Relaxed structures: B5N4As

The amount of Zn in B5N4As was varied, by putting it in place of one B atom (next to 3 N) in cells of 20 and 10 atoms. In each cell the atoms and the lattice relaxed.

Zn substituting for B (next to 3 N) in B5N4As (Imm2), 10% Zn, relaxed in r2SCAN:
20
Lattice="2.7303 0.0306 3.9915 2.7299 -0.0307 -3.9914 1.3648 7.0197 -1.9404" pbc="T T T"
N 4.097 5.486 -4.903
B 2.789 2.816 -4.019
B 2.763 -0.005 -3.589
N 2.91 1.497 -3.147
N 2.715 4.075 -2.961
As 2.721 6.86 -2.962
B 4.097 1.653 -2.161
B 4.093 4.148 -1.994
B 1.366 4.221 -1.95
B 4.059 7.021 -1.56
As 4.103 -0.004 -1.008
N 4.096 2.88 -1.05
N 1.366 3.123 -0.865
N 4.093 5.436 -0.922
B 2.674 2.856 -0.04
B 2.738 5.337 -0.004
B 5.449 5.276 -0.015
N 2.554 1.53 0.837
N 2.744 4.153 1.04
Zn 4.094 1.761 1.893

Zn substituting for B (next to 3 N) in B5N4As (Imm2), 10% Zn, relaxed in PBEsol:
20
Lattice="2.716 0.0278 3.976 2.7159 -0.0278 -3.9761 1.358 7.0133 -1.9379" pbc="T T T"
N 4.075 5.48 -4.889
B 2.766 2.817 -4.01
B 2.745 -0.002 -3.559
N 2.894 1.501 -3.138
N 2.701 4.071 -2.951
As 2.706 6.848 -2.957
B 4.076 1.663 -2.15
B 4.072 4.149 -1.996
B 1.36 4.22 -1.956
B 4.041 7.012 -1.541
As 4.081 -0.002 -1.008
N 4.076 2.88 -1.042
N 1.359 3.126 -0.864
N 4.073 5.427 -0.926
B 2.668 2.855 -0.044
B 2.723 5.325 -0.015
B 5.424 5.26 -0.029
N 2.54 1.53 0.83
N 2.731 4.147 1.033
Zn 4.073 1.758 1.891

Zn substituting for B (next to 3 N) in B5N4As (Imm2), 10% Zn, relaxed in HSE06:
20
Lattice="2.7142 0.0315 3.978 2.7141 -0.0315 -3.978 1.357 6.9975 -1.9322" pbc="T T T"
N 4.073 5.468 -4.885
B 2.769 2.807 -4.007
B 2.747 -0.007 -3.566
N 2.894 1.491 -3.14
As 2.705 6.832 -2.954
N 2.698 4.06 -2.948
B 4.073 1.651 -2.156
B 4.069 4.136 -1.991
B 1.358 4.213 -1.945
B 4.034 6.993 -1.54
As 4.078 -0.005 -1.008
N 4.073 2.871 -1.042
N 1.358 3.122 -0.857
N 4.07 5.418 -0.919
B 2.662 2.849 -0.04
B 2.722 5.316 -0.007
B 5.419 5.253 -0.02
N 2.538 1.523 0.832
N 2.729 4.139 1.039
Zn 4.07 1.766 1.889
